Relaxed structures: InGaN2

Films of InGaN2 with (110) faces were cut to different thicknesses. Each has the bulk's composition, and bare surfaces. Indices refer to the conventional cell of the ordered crystal (I-42d). The in-plane lattice was held at the bulk's, and all atoms relaxed.

The (110) surface of InGaN2 (I-42d), 3.4 Å film, relaxed in PBE (VASP):
8
Lattice="5.8385 -0.0002 0 -1.8589 5.5347 0 0 0 14.9472" pbc="T T F"
N 4.859 0.877 6.508
N 0.811 3.454 6.782
In 1.211 5.469 6.885
Ga -0.846 2.653 7.042
Ga 2.073 2.653 7.905
In -1.708 5.469 8.062
N 3.73 3.454 8.165
N 1.939 0.877 8.439

The (110) surface of InGaN2 (I-42d), 5.1 Å film, relaxed in PBE (VASP):
12
Lattice="5.8385 -0.0002 0 -1.8589 5.5347 0 0 0 16.6514" pbc="T T F"
N 4.865 0.832 6.458
N 0.901 3.374 6.69
In 1.164 5.442 6.687
Ga -0.82 2.649 6.857
N 3.803 3.419 8.205
In 5.802 0.026 8.326
Ga 1.931 2.81 8.326
N 1.949 0.841 8.446
Ga 1.208 5.469 9.794
In -0.809 2.699 9.965
N 1.068 3.607 9.961
N 4.74 0.657 10.193

The (110) surface of InGaN2 (I-42d), 6.8 Å film, relaxed in PBE (VASP):
16
Lattice="5.8385 -0.0002 0 -1.8589 5.5347 0 0 0 18.3555" pbc="T T F"
N 4.888 0.831 6.46
N 0.913 3.387 6.711
In 1.179 5.457 6.753
Ga -0.797 2.643 6.897
N 3.823 3.407 8.201
In 5.828 0.023 8.255
Ga 1.95 2.793 8.269
N 1.983 0.83 8.436
N 1.053 3.597 9.92
Ga 2.879 0.025 10.086
In 4.898 2.791 10.1
N 4.753 0.639 10.154
Ga -1.726 5.41 11.458
N 1.842 0.62 11.645
In 2.109 2.689 11.603
N 3.959 3.598 11.895
